Relaxed structures: YTaO4

In YTaO4, one Y atom in 4 was replaced by Ca, Sc or Sr. All runs used one cell of 24 atoms, in which the atoms and the lattice relaxed.

YTaO4 (P2/c), relaxed in r2SCAN+D3(BJ)-ATM:
{"group": "P2/c", "cell": {"a": 5.108, "b": 5.438, "c": 5.297, "beta": 96.46}, "sites": [["O", "4g", 0.2516, 0.0824, 0.0987], ["O", "4g", 0.2677, 0.4376, 0.4912], ["Ta", "2f", 0.5, 0.3044, 0.25], ["Y", "2e", 0, 0.2345, 0.75]]}

YTaO4 (P2/c), relaxed in HISS:
{"group": "P2/c", "cell": {"a": 5.101, "b": 5.446, "c": 5.279, "beta": 96.46}, "sites": [["O", "4g", 0.251, 0.0869, 0.1007], ["O", "4g", 0.271, 0.4353, 0.4972], ["Ta", "2f", 0.5, 0.3074, 0.25], ["Y", "2e", 0, 0.2313, 0.75]]}

Ca substituting for Y in YTaO4 (P2/c), 1 in 4, spin-polarized, relaxed in r2SCAN:
24
Lattice="4.5492 0 5.3188 -5.1189 5.4684 -0.0255 -5.1189 -5.4684 -0.0255" pbc="T T T"
O -6.496 -3.098 0.021
O -6.521 2.461 0.069
O -3.864 0.409 0.526
O -9.006 0.464 0.477
Ta -2.702 -3.799 1.311
Y -5.258 -1.284 1.29
Y -0.146 -1.284 1.331
Ta -2.702 1.63 1.311
O -1.54 0.409 2.095
O -6.636 0.464 2.093
O -4.002 -3.007 2.526
O -4.027 2.371 2.575
O -1.638 -2.41 2.742
O -1.691 3.09 2.656
O 1.005 -0.462 3.127
O -4.189 -0.449 3.166
Y -5.546 1.295 3.944
Ta -2.973 3.81 3.939
Ta -3.001 -1.658 3.975
Ca -0.427 1.28 3.97
O -1.86 -0.462 4.813
O 3.334 -0.449 4.774
O 0.783 -2.41 5.198
O 0.836 3.09 5.284

Ca substituting for Y in YTaO4 (P2/c), 1 in 4, spin-polarized, relaxed in PBEsol:
24
Lattice="4.5268 0 5.2845 -5.1033 5.4313 -0.0171 -5.1033 -5.4313 -0.0171" pbc="T T T"
O -6.468 -3.064 0.034
O -6.494 2.455 0.08
O -8.984 0.446 0.489
O -3.858 0.391 0.528
Ta -2.696 -3.77 1.308
Y -5.247 -1.279 1.292
Y -0.145 -1.279 1.325
Ta -2.696 1.621 1.308
O -6.614 0.446 2.093
O -1.534 0.391 2.088
O -4.001 -2.976 2.519
O -4.027 2.367 2.566
O -1.686 3.059 2.647
O -1.633 -2.406 2.731
O 0.991 -0.443 3.109
O -4.188 -0.432 3.157
Y -5.536 1.288 3.933
Ta -2.971 3.783 3.925
Ta -2.997 -1.648 3.959
Ca -0.432 1.272 3.951
O 3.323 -0.432 4.744
O -1.856 -0.443 4.793
O 0.768 -2.406 5.17
O 0.821 3.059 5.254

Ca substituting for Y in YTaO4 (P2/c), 1 in 4, spin-polarized, relaxed in r2SCAN+D3(BJ)-ATM:
24
Lattice="4.5433 0 5.3104 -5.11 5.4462 -0.0274 -5.11 -5.4462 -0.0274" pbc="T T T"
O -6.48 -3.079 0.025
O -6.506 2.454 0.071
O -3.853 0.398 0.517
O -8.988 0.452 0.469
Ta -2.697 -3.788 1.307
Y -5.249 -1.283 1.285
Y -0.144 -1.283 1.329
Ta -2.697 1.62 1.307
O -1.54 0.398 2.097
O -6.625 0.452 2.09
O -3.997 -2.992 2.516
O -4.023 2.367 2.561
O -1.632 -2.405 2.741
O -1.685 3.073 2.657
O 1.006 -0.45 3.118
O -4.179 -0.438 3.154
Y -5.535 1.292 3.935
Ta -2.967 3.8 3.931
Ta -2.993 -1.647 3.966
Ca -0.425 1.278 3.962
O -1.856 -0.45 4.806
O 3.329 -0.438 4.771
O 0.782 -2.405 5.183
O 0.835 3.073 5.268

Sc substituting for Y in YTaO4 (P2/c), 1 in 4, relaxed in r2SCAN:
24
Lattice="4.5084 0 5.2503 -5.0573 5.5327 -0.0386 -5.0573 -5.5327 -0.0386" pbc="T T T"
O -3.651 -2.387 0.039
O -3.641 3.232 0.067
O -3.881 0.577 0.423
O -8.911 0.498 0.462
Y -5.211 -1.25 1.221
Ta -2.666 -3.828 1.284
Y -0.121 -1.25 1.346
Ta -2.666 1.728 1.284
O -6.535 0.498 2.028
O -1.451 0.577 2.144
O -1.681 -2.387 2.528
O -1.691 3.232 2.501
O -3.983 2.389 2.605
O -3.991 -3.244 2.699
O -4.12 -0.504 3.056
O 0.894 -0.501 3.212
Ta -2.97 -1.715 3.883
Sc -0.412 1.126 3.909
Y -5.469 1.253 3.87
Ta -2.911 3.818 3.896
O -1.717 -0.501 4.606
O 3.297 -0.504 4.762
O -1.89 2.288 5.08
O -1.898 -3.144 5.174

Sc substituting for Y in YTaO4 (P2/c), 1 in 4, relaxed in PBEsol:
24
Lattice="4.4797 0 5.2085 -5.051 5.449 -0.016 -5.051 -5.449 -0.016" pbc="T T T"
O -6.391 -3.068 -0.01
O -3.667 -2.379 0.009
O -3.668 3.135 0.027
O -3.881 0.525 0.433
O -8.897 0.449 0.485
Y -5.206 -1.257 1.248
Ta -2.668 -3.783 1.29
Y -0.13 -1.257 1.332
Ta -2.668 1.68 1.29
O -6.542 0.449 2.063
O -1.455 0.525 2.148
O -1.669 -2.379 2.571
O -3.997 2.381 2.574
O -1.669 3.135 2.553
O -4.01 -3.154 2.651
O -4.121 -0.451 3.052
O 0.878 -0.454 3.18
Ta -2.98 -1.673 3.882
Sc -0.429 1.148 3.894
Y -5.48 1.261 3.878
Ta -2.928 3.776 3.891
O -1.735 -0.454 4.609
O 3.264 -0.451 4.737
O -1.898 2.295 5.122

Sc substituting for Y in YTaO4 (P2/c), 1 in 4, relaxed in r2SCAN+D3(BJ)-ATM:
24
Lattice="4.4943 0 5.2296 -5.0559 5.4773 -0.0261 -5.0559 -5.4773 -0.0261" pbc="T T T"
O -6.4 -3.095 -0.031
O -3.661 -2.381 0.015
O -3.66 3.167 0.034
O -3.878 0.543 0.426
O -8.901 0.466 0.472
Y -5.209 -1.259 1.239
Ta -2.668 -3.802 1.288
Y -0.127 -1.259 1.336
Ta -2.668 1.693 1.288
O -6.547 0.466 2.052
O -1.459 0.543 2.149
O -1.677 3.167 2.541
O -1.676 -2.381 2.561
O -3.993 2.383 2.581
O -4.006 -3.185 2.664
O -4.116 -0.469 3.054
O 0.889 -0.471 3.19
Ta -2.975 -1.682 3.885
Sc -0.421 1.148 3.903
Y -5.477 1.261 3.877
Ta -2.923 3.795 3.894
O -1.731 -0.471 4.615
O 3.274 -0.469 4.752
O -1.892 2.292 5.115

Sc substituting for Y in YTaO4 (P2/c), 1 in 4, relaxed in HSE06:
24
Lattice="4.5254 0 5.2893 -5.0269 5.6393 -0.0813 -5.0269 -5.6393 -0.0813" pbc="T T T"
O -3.596 -2.38 0.104
O -3.584 3.362 0.13
O -8.872 0.573 0.41
O -3.864 0.66 0.406
Y -5.176 -1.199 1.159
Ta -2.639 -3.868 1.261
Ta -2.639 1.806 1.261
Y -0.102 -1.199 1.364
O -6.46 0.573 1.95
O -1.413 0.66 2.116
O -1.681 -2.38 2.419
O -1.694 3.362 2.393
O -3.915 2.388 2.658
O -3.91 -3.377 2.768
O -4.093 -0.591 3.036
O 0.91 -0.572 3.251
Y -5.403 1.2 3.825
Ta -2.924 -1.792 3.854
Sc -0.376 1.077 3.906
Ta -2.855 3.848 3.877
O -1.663 -0.572 4.561
O 3.341 -0.591 4.776
O -1.869 2.263 4.962
O -1.864 -3.252 5.073

Sc substituting for Y in YTaO4 (P2/c), 1 in 4, relaxed in HISS:
24
Lattice="4.513 0 5.2691 -5.0226 5.5925 -0.0729 -5.0226 -5.5925 -0.0729" pbc="T T T"
O -3.596 -2.372 0.094
O -3.582 3.322 0.122
O -8.86 0.557 0.421
O -3.859 0.643 0.413
Y -5.171 -1.199 1.169
Ta -2.639 -3.841 1.263
Ta -2.639 1.787 1.263
Y -0.107 -1.199 1.356
O -6.463 0.557 1.959
O -1.418 0.643 2.112
O -1.682 -2.372 2.431
O -1.696 3.322 2.403
O -3.917 2.38 2.645
O -3.914 -3.333 2.752
O -4.088 -0.573 3.036
O 0.905 -0.557 3.238
Y -5.405 1.2 3.824
Ta -2.926 -1.771 3.851
Sc -0.382 1.07 3.897
Ta -2.861 3.821 3.87
O -1.67 -0.557 4.557
O 3.323 -0.573 4.758
O -1.873 2.259 4.969
O -1.87 -3.213 5.077

Sr substituting for Y in YTaO4 (P2/c), 1 in 4, spin-polarized, relaxed in r2SCAN:
24
Lattice="4.5737 0 5.3656 -5.1481 5.5263 -0.0243 -5.1481 -5.5263 -0.0243" pbc="T T T"
O -6.55 -3.166 -0.016
O -3.721 3.135 0.008
O -6.596 2.524 0.091
O -9.069 0.51 0.496
O -3.881 0.406 0.607
Ta -2.718 -3.826 1.323
Y -5.269 -1.285 1.332
Y -0.166 -1.285 1.314
Ta -2.718 1.666 1.323
O -1.554 0.406 2.039
O -6.662 0.51 2.102
O -3.987 -3.002 2.531
O -4.033 2.36 2.638
O -1.714 3.135 2.638
O -1.636 -2.409 2.777
O 1.036 -0.51 3.098
O -4.225 -0.491 3.254
Ta -3.006 -1.694 4.037
Y -5.579 1.303 3.982
Sr -0.431 1.291 4.006
Ta -3.004 3.832 3.951
O 3.364 -0.491 4.758
O -1.897 -0.51 4.914
O 0.774 -2.409 5.235

Sr substituting for Y in YTaO4 (P2/c), 1 in 4, spin-polarized, relaxed in PBEsol:
24
Lattice="4.5479 0 5.3247 -5.1332 5.4858 -0.0121 -5.1332 -5.4858 -0.0121" pbc="T T T"
O -6.522 -3.131 0.006
O -3.711 3.101 0.012
O -6.564 2.516 0.107
O -9.049 0.491 0.516
O -3.876 0.387 0.613
Ta -2.713 -3.789 1.322
Y -5.264 -1.281 1.337
Y -0.162 -1.281 1.307
Ta -2.713 1.66 1.322
O -1.55 0.387 2.031
O -6.643 0.491 2.104
O -3.995 -2.969 2.525
O -4.037 2.355 2.626
O -1.715 3.101 2.633
O -1.633 -2.407 2.762
O 1.018 -0.491 3.08
O -4.228 -0.472 3.243
Ta -3.006 3.803 3.943
Ta -3.005 -1.683 4.014
Y -5.572 1.298 3.972
Sr -0.439 1.284 3.984
O 3.35 -0.472 4.725
O -1.896 -0.491 4.889
O 0.755 -2.407 5.207

Sr substituting for Y in YTaO4 (P2/c), 1 in 4, spin-polarized, relaxed in r2SCAN+D3(BJ)-ATM:
24
Lattice="4.5671 0 5.3629 -5.1363 5.5021 -0.028 -5.1363 -5.5021 -0.028" pbc="T T T"
O -6.528 -3.144 -0.005
O -3.712 3.117 -0.005
O -6.579 2.52 0.097
O -9.048 0.496 0.483
O -3.867 0.391 0.591
Ta -2.71 -3.821 1.32
Y -5.258 -1.284 1.323
Y -0.163 -1.284 1.317
Ta -2.71 1.647 1.32
O -1.554 0.391 2.048
O -6.646 0.496 2.1
O -3.978 -2.983 2.515
O -4.029 2.358 2.616
O -1.709 3.117 2.645
O -1.625 -2.409 2.786
O 1.041 -0.492 3.09
O -4.211 -0.478 3.239
Ta -2.994 3.825 3.945
Ta -2.996 -1.677 4.029
Y -5.563 1.302 3.973
Sr -0.427 1.293 4.001
O 3.357 -0.478 4.763
O -1.895 -0.492 4.912
O 0.771 -2.409 5.217

Sr substituting for Y in YTaO4 (P2/c), 1 in 4, spin-polarized, relaxed in HSE06:
24
Lattice="4.5406 0 5.3852 -5.1137 5.6029 -0.022 -5.1137 -5.6029 -0.022" pbc="T T T"
O -6.589 2.534 0.059
O -3.714 3.222 0.08
O -9.027 0.554 0.505
O -3.885 0.476 0.638
Ta -2.7 -3.903 1.33
Y -0.213 -1.24 1.288
Ta -2.7 1.713 1.33
Y -5.187 -1.24 1.372
O -1.516 0.476 2.022
O -6.6 0.554 2.111
O -3.925 -3.068 2.579
O -1.686 3.222 2.58
O -1.661 -2.404 2.743
O -3.961 2.33 2.747
O 0.996 -0.566 3.097
O -4.201 -0.553 3.302
Ta -2.983 3.867 3.91
Y -5.543 1.273 4
Sr -0.43 1.284 4.022
Ta -2.991 -1.736 4.113
O 3.342 -0.553 4.743
O -1.855 -0.566 4.948
O -2.012 -3.273 5.275
O 0.801 -2.404 5.302

Sr substituting for Y in YTaO4 (P2/c), 1 in 4, spin-polarized, relaxed in HISS:
24
Lattice="4.5329 0 5.3709 -5.1057 5.5678 -0.0214 -5.1057 -5.5678 -0.0214" pbc="T T T"
O -6.59 2.516 0.056
O -3.706 3.2 0.077
O -9.015 0.542 0.506
O -3.871 0.47 0.63
Ta -2.696 -3.892 1.327
Y -0.208 -1.232 1.29
Ta -2.696 1.704 1.327
Y -5.185 -1.232 1.363
O -1.521 0.47 2.023
O -6.588 0.542 2.105
O -3.908 -3.051 2.576
O -1.686 3.2 2.576
O -1.666 -2.395 2.735
O -3.958 2.327 2.733
O 1.001 -0.553 3.092
O -4.195 -0.546 3.29
Ta -2.975 3.847 3.9
Y -5.535 1.26 3.991
Sr -0.43 1.279 4.012
Ta -2.99 -1.72 4.103
O 3.336 -0.546 4.734
O -1.86 -0.553 4.932
O -2.006 -3.241 5.27
O 0.807 -2.395 5.29
